Relaxed structures: Zr12InAl3

One point defect at a time was put into Zr12InAl3: Zr vacancy (site 3 of 5); Al interstitial. The perfect cell has 32 atoms. Its lattice was held, and the atoms relaxed.

Zr12InAl3 (P4/mmm), relaxed in r2SCAN (VASP):
{"group": "P4/mmm", "cell": {"a": 4.398, "c": 17.593}, "sites": [["Al", "1d", 0.5, 0.5, 0.5], ["Al", "2h", 0.5, 0.5, 0.2522], ["In", "1c", 0.5, 0.5, 0], ["Zr", "1a", 0, 0, 0], ["Zr", "1b", 0, 0, 0.5], ["Zr", "2g", 0, 0, 0.2527], ["Zr", "4i", 0, 0.5, 0.1297], ["Zr", "4i", 0, 0.5, 0.3763]]}

Zr12InAl3 (P4/mmm), relaxed in PBEsol (VASP):
{"group": "P4/mmm", "cell": {"a": 4.351, "c": 17.407}, "sites": [["Al", "1d", 0.5, 0.5, 0.5], ["Al", "2h", 0.5, 0.5, 0.2521], ["In", "1c", 0.5, 0.5, 0], ["Zr", "1a", 0, 0, 0], ["Zr", "1b", 0, 0, 0.5], ["Zr", "2g", 0, 0, 0.2525], ["Zr", "4i", 0, 0.5, 0.1294], ["Zr", "4i", 0, 0.5, 0.3762]]}

A neutral Zr vacancy (site 3 of 5) in Zr12InAl3 (P4/mmm), 32-atom cell, relaxed in r2SCAN (VASP):
{"group": "I4mm", "cell": {"a": 6.22, "c": 35.185}, "sites": [["Al", "4b", 0, 0.5, 0.1263], ["Al", "4b", 0, 0.5, 0.2469], ["Al", "4b", 0, 0.5, 0.3739], ["In", "4b", 0, 0.5, 0.003], ["Zr", "2a", 0, 0, 0.0014], ["Zr", "2a", 0, 0, 0.2488], ["Zr", "2a", 0, 0, 0.3724], ["Zr", "2a", 0, 0, 0.5045], ["Zr", "2a", 0, 0, 0.6259], ["Zr", "2a", 0, 0, 0.7457], ["Zr", "2a", 0, 0, 0.8749], ["Zr", "8c", 0.2454, 0.2454, 0.0684], ["Zr", "8c", 0.2457, 0.2457, 0.1848], ["Zr", "8c", 0.2474, 0.2474, 0.8106], ["Zr", "8c", 0.2477, 0.2477, 0.4363]]}

A neutral Zr vacancy (site 3 of 5) in Zr12InAl3 (P4/mmm), 32-atom cell, relaxed in PBEsol (VASP):
{"group": "I4mm", "cell": {"a": 6.154, "c": 34.815}, "sites": [["Al", "4b", 0, 0.5, 0.1262], ["Al", "4b", 0, 0.5, 0.2471], ["Al", "4b", 0, 0.5, 0.374], ["In", "4b", 0, 0.5, 0.0028], ["Zr", "2a", 0, 0, 0.0014], ["Zr", "2a", 0, 0, 0.2487], ["Zr", "2a", 0, 0, 0.3729], ["Zr", "2a", 0, 0, 0.5039], ["Zr", "2a", 0, 0, 0.6259], ["Zr", "2a", 0, 0, 0.7462], ["Zr", "2a", 0, 0, 0.8746], ["Zr", "8c", 0.2455, 0.2455, 0.068], ["Zr", "8c", 0.2458, 0.2458, 0.1849], ["Zr", "8c", 0.2479, 0.2479, 0.8107], ["Zr", "8c", 0.2482, 0.2482, 0.4364]]}

A neutral Al interstitial in Zr12InAl3 (P4/mmm), 32-atom cell, relaxed in r2SCAN (VASP) (doubtful: the result may have an error that comes from the set-up or the analysis):
33
Lattice="-4.398 4.398 0 -4.398 -4.398 0 4.398 0 17.5926" pbc="T T T"
Zr -4.465 2.199 1.869
Zr -4.465 -2.199 2.14
Zr -6.664 0 2.243
Zr -2.266 0 2.243
Al -2.436 -2.199 4.433
Zr -4.465 -0.335 4.446
Zr -0.067 0.335 4.446
Al -4.465 2.199 4.448
Al -2.095 2.199 4.433
Zr -6.664 0 6.664
Zr -2.266 0 6.664
Zr -4.465 -2.199 6.763
Zr -4.465 2.199 7.028
Al -2.297 -2.199 8.885
Zr -4.465 0.001 8.911
Zr -0.067 -0.001 8.911
Al -2.234 2.199 8.885
Zr -0.067 -2.199 11.001
Zr -2.266 0 11.05
Zr 2.132 0 11.05
Zr -0.067 2.199 11.013
Zr -4.465 -0.003 13.149
Zr -0.067 0.003 13.149
Al -2.265 -2.199 13.154
Al -2.266 2.199 13.154
Zr -2.266 0 15.236
Zr 2.132 0 15.236
Zr -0.067 -2.199 15.272
Zr -0.067 2.199 15.28
In 2.096 -2.199 17.502
Zr -0.067 0.007 17.472
Zr 4.331 -0.007 17.472
In 2.168 2.199 17.502

A neutral Al interstitial in Zr12InAl3 (P4/mmm), 32-atom cell, relaxed in PBEsol (VASP) (doubtful: the result may have an error that comes from the set-up or the analysis):
33
Lattice="-4.3512 4.3512 0 -4.3512 -4.3512 0 4.3512 0 17.4073" pbc="T T T"
Zr -4.417 2.176 1.841
Zr -4.417 -2.176 2.107
Zr -6.593 0 2.205
Zr -2.242 0 2.205
Al -2.417 -2.176 4.386
Zr -4.417 -0.332 4.396
Zr -0.066 0.332 4.396
Al -4.417 2.176 4.397
Al -2.066 2.176 4.386
Zr -6.593 0 6.601
Zr -2.242 0 6.601
Zr -4.417 -2.176 6.698
Zr -4.417 2.176 6.956
Al -2.273 -2.176 8.798
Zr -4.417 0 8.82
Zr -0.066 0 8.82
Al -2.21 2.176 8.798
Zr -0.066 -2.176 10.891
Zr -2.242 0 10.936
Zr 2.11 0 10.936
Zr -0.066 2.176 10.901
Al -2.241 -2.176 13.017
Zr -4.417 -0.001 13.013
Zr -0.066 0.001 13.013
Al -2.242 2.176 13.017
Zr -0.066 -2.176 15.11
Zr -2.242 0 15.079
Zr 2.11 0 15.079
Zr -0.066 2.176 15.122
In 2.071 -2.176 17.31
Zr -0.066 0.008 17.287
Zr 4.285 -0.008 17.287
In 2.148 2.176 17.31
